Relaxed structures: NiCuZn2

Films of NiCuZn2 with (110) faces were cut to different thicknesses. Each has the bulk's composition, and bare surfaces. The in-plane lattice was held at the bulk's, and all atoms relaxed.

NiCuZn2 (P4/mmm), relaxed in PBE (Quantum ESPRESSO):
{"group": "P4/mmm", "cell": {"a": 2.708, "c": 6.826}, "sites": [["Cu", "1a", 0, 0, 0], ["Ni", "1b", 0, 0, 0.5], ["Zn", "2h", 0.5, 0.5, 0.2596]]}

The (110) surface of NiCuZn2 (P4/mmm), 3.8 Å film, relaxed in PBE (Quantum ESPRESSO):
8
Lattice="6.8261 0 0 0 3.831 0 0 0 14.921" pbc="T T F"
Zn 1.765 0 6.353
Zn 5.061 0 6.353
Cu 0 1.916 6.639
Ni 3.413 1.916 6.724
Ni 3.413 0 8.197
Cu 0 0 8.282
Zn 1.765 1.916 8.568
Zn 5.061 1.916 8.568

The (110) surface of NiCuZn2 (P4/mmm), 5.8 Å film, relaxed in PBE (Quantum ESPRESSO):
12
Lattice="6.8261 0 0 0 3.831 0 0 0 16.842" pbc="T T F"
Zn 1.801 0 6.418
Zn 5.025 0 6.418
Cu 0 1.916 6.61
Ni 3.413 1.916 6.674
Cu 0 0 8.421
Ni 3.413 0 8.421
Zn 1.737 1.916 8.421
Zn 5.089 1.916 8.421
Cu 0 1.916 10.232
Ni 3.413 1.916 10.168
Zn 1.801 0 10.424
Zn 5.025 0 10.424

The (110) surface of NiCuZn2 (P4/mmm), 7.7 Å film, relaxed in PBE (Quantum ESPRESSO):
16
Lattice="6.8261 0 0 0 3.831 0 0 0 18.763" pbc="T T F"
Zn 1.789 0 6.42
Zn 5.037 0 6.42
Cu 0 1.916 6.61
Ni 3.413 1.916 6.647
Cu 0 0 8.425
Ni 3.413 0 8.43
Zn 1.763 1.916 8.436
Zn 5.063 1.916 8.436
Zn 1.763 0 10.327
Zn 5.063 0 10.327
Cu 0 1.916 10.338
Ni 3.413 1.916 10.333
Ni 3.413 0 12.116
Cu 0 0 12.153
Zn 1.789 1.916 12.343
Zn 5.037 1.916 12.343
